Relaxed structures: MgRhNiIn

In MgRhNiIn, every Rh atom was replaced by Cu, Pd, Ir or Pt. Each began in the structure of MgRhNiIn, and the atoms and the lattice relaxed within its symmetry.

MgRhNiIn (F-43m), relaxed in PBEsol (VASP):
{"group": "F-43m", "cell": {"a": 6.198}, "sites": [["In", "4b", 0, 0, 0.5], ["Mg", "4a", 0, 0, 0], ["Ni", "4c", 0.25, 0.25, 0.25], ["Rh", "4d", 0.25, 0.25, 0.75]]}

MgRhNiIn (F-43m), relaxed in LDA (Quantum ESPRESSO):
{"group": "F-43m", "cell": {"a": 6.122}, "sites": [["In", "4b", 0, 0, 0.5], ["Mg", "4a", 0, 0, 0], ["Ni", "4c", 0.25, 0.25, 0.25], ["Rh", "4d", 0.25, 0.25, 0.75]]}

MgRhNiIn (F-43m), relaxed in r2SCAN-L (VASP):
{"group": "F-43m", "cell": {"a": 6.25}, "sites": [["In", "4b", 0, 0, 0.5], ["Mg", "4a", 0, 0, 0], ["Ni", "4c", 0.25, 0.25, 0.25], ["Rh", "4d", 0.25, 0.25, 0.75]]}

MgRhNiIn (F-43m), relaxed in rSCAN (VASP):
{"group": "F-43m", "cell": {"a": 6.216}, "sites": [["In", "4b", 0, 0, 0.5], ["Mg", "4a", 0, 0, 0], ["Ni", "4c", 0.25, 0.25, 0.25], ["Rh", "4d", 0.25, 0.25, 0.75]]}

MgRhNiIn (F-43m), relaxed in HSE06 (VASP):
{"group": "F-43m", "cell": {"a": 6.213}, "sites": [["In", "4b", 0, 0, 0.5], ["Mg", "4a", 0, 0, 0], ["Ni", "4c", 0.25, 0.25, 0.25], ["Rh", "4d", 0.25, 0.25, 0.75]]}

MgCuNiIn (F-43m), relaxed in PBEsol (VASP):
{"group": "F-43m", "cell": {"a": 6.181}, "sites": [["Cu", "4d", 0.25, 0.25, 0.75], ["In", "4b", 0, 0, 0.5], ["Mg", "4a", 0, 0, 0], ["Ni", "4c", 0.25, 0.25, 0.25]]}

MgCuNiIn (F-43m), relaxed in LDA (Quantum ESPRESSO):
{"group": "F-43m", "cell": {"a": 6.09}, "sites": [["Cu", "4d", 0.25, 0.25, 0.75], ["In", "4b", 0, 0, 0.5], ["Mg", "4a", 0, 0, 0], ["Ni", "4c", 0.25, 0.25, 0.25]]}

MgCuNiIn (F-43m), relaxed in r2SCAN-L (VASP):
{"group": "F-43m", "cell": {"a": 6.231}, "sites": [["Cu", "4d", 0.25, 0.25, 0.75], ["In", "4b", 0, 0, 0.5], ["Mg", "4a", 0, 0, 0], ["Ni", "4c", 0.25, 0.25, 0.25]]}

MgCuNiIn (F-43m), relaxed in rSCAN (VASP):
{"group": "F-43m", "cell": {"a": 6.197}, "sites": [["Cu", "4d", 0.25, 0.25, 0.75], ["In", "4b", 0, 0, 0.5], ["Mg", "4a", 0, 0, 0], ["Ni", "4c", 0.25, 0.25, 0.25]]}

MgPdNiIn (F-43m), relaxed in PBEsol (VASP):
{"group": "F-43m", "cell": {"a": 6.264}, "sites": [["In", "4b", 0, 0, 0.5], ["Mg", "4a", 0, 0, 0], ["Ni", "4c", 0.25, 0.25, 0.25], ["Pd", "4d", 0.25, 0.25, 0.75]]}

MgPdNiIn (F-43m), relaxed in LDA (Quantum ESPRESSO):
{"group": "F-43m", "cell": {"a": 6.183}, "sites": [["In", "4b", 0, 0, 0.5], ["Mg", "4a", 0, 0, 0], ["Ni", "4c", 0.25, 0.25, 0.25], ["Pd", "4d", 0.25, 0.25, 0.75]]}

MgPdNiIn (F-43m), relaxed in r2SCAN-L (VASP):
{"group": "F-43m", "cell": {"a": 6.321}, "sites": [["In", "4b", 0, 0, 0.5], ["Mg", "4a", 0, 0, 0], ["Ni", "4c", 0.25, 0.25, 0.25], ["Pd", "4d", 0.25, 0.25, 0.75]]}

MgPdNiIn (F-43m), relaxed in rSCAN (VASP):
{"group": "F-43m", "cell": {"a": 6.288}, "sites": [["In", "4b", 0, 0, 0.5], ["Mg", "4a", 0, 0, 0], ["Ni", "4c", 0.25, 0.25, 0.25], ["Pd", "4d", 0.25, 0.25, 0.75]]}

MgIrNiIn (F-43m), relaxed in PBEsol (VASP):
{"group": "F-43m", "cell": {"a": 6.222}, "sites": [["In", "4b", 0, 0, 0.5], ["Ir", "4d", 0.25, 0.25, 0.75], ["Mg", "4a", 0, 0, 0], ["Ni", "4c", 0.25, 0.25, 0.25]]}

MgIrNiIn (F-43m), relaxed in LDA (Quantum ESPRESSO):
{"group": "F-43m", "cell": {"a": 6.15}, "sites": [["In", "4b", 0, 0, 0.5], ["Ir", "4d", 0.25, 0.25, 0.75], ["Mg", "4a", 0, 0, 0], ["Ni", "4c", 0.25, 0.25, 0.25]]}

MgIrNiIn (F-43m), relaxed in r2SCAN-L (VASP):
{"group": "F-43m", "cell": {"a": 6.271}, "sites": [["In", "4b", 0, 0, 0.5], ["Ir", "4d", 0.25, 0.25, 0.75], ["Mg", "4a", 0, 0, 0], ["Ni", "4c", 0.25, 0.25, 0.25]]}

MgIrNiIn (F-43m), relaxed in rSCAN (VASP):
{"group": "F-43m", "cell": {"a": 6.24}, "sites": [["In", "4b", 0, 0, 0.5], ["Ir", "4d", 0.25, 0.25, 0.75], ["Mg", "4a", 0, 0, 0], ["Ni", "4c", 0.25, 0.25, 0.25]]}

MgPtNiIn (F-43m), relaxed in PBEsol (VASP):
{"group": "F-43m", "cell": {"a": 6.277}, "sites": [["In", "4b", 0, 0, 0.5], ["Mg", "4a", 0, 0, 0], ["Ni", "4c", 0.25, 0.25, 0.25], ["Pt", "4d", 0.25, 0.25, 0.75]]}

MgPtNiIn (F-43m), relaxed in LDA (Quantum ESPRESSO):
{"group": "F-43m", "cell": {"a": 6.204}, "sites": [["In", "4b", 0, 0, 0.5], ["Mg", "4a", 0, 0, 0], ["Ni", "4c", 0.25, 0.25, 0.25], ["Pt", "4d", 0.25, 0.25, 0.75]]}

MgPtNiIn (F-43m), relaxed in r2SCAN-L (VASP):
{"group": "F-43m", "cell": {"a": 6.332}, "sites": [["In", "4b", 0, 0, 0.5], ["Mg", "4a", 0, 0, 0], ["Ni", "4c", 0.25, 0.25, 0.25], ["Pt", "4d", 0.25, 0.25, 0.75]]}

MgPtNiIn (F-43m), relaxed in rSCAN (VASP):
{"group": "F-43m", "cell": {"a": 6.3}, "sites": [["In", "4b", 0, 0, 0.5], ["Mg", "4a", 0, 0, 0], ["Ni", "4c", 0.25, 0.25, 0.25], ["Pt", "4d", 0.25, 0.25, 0.75]]}
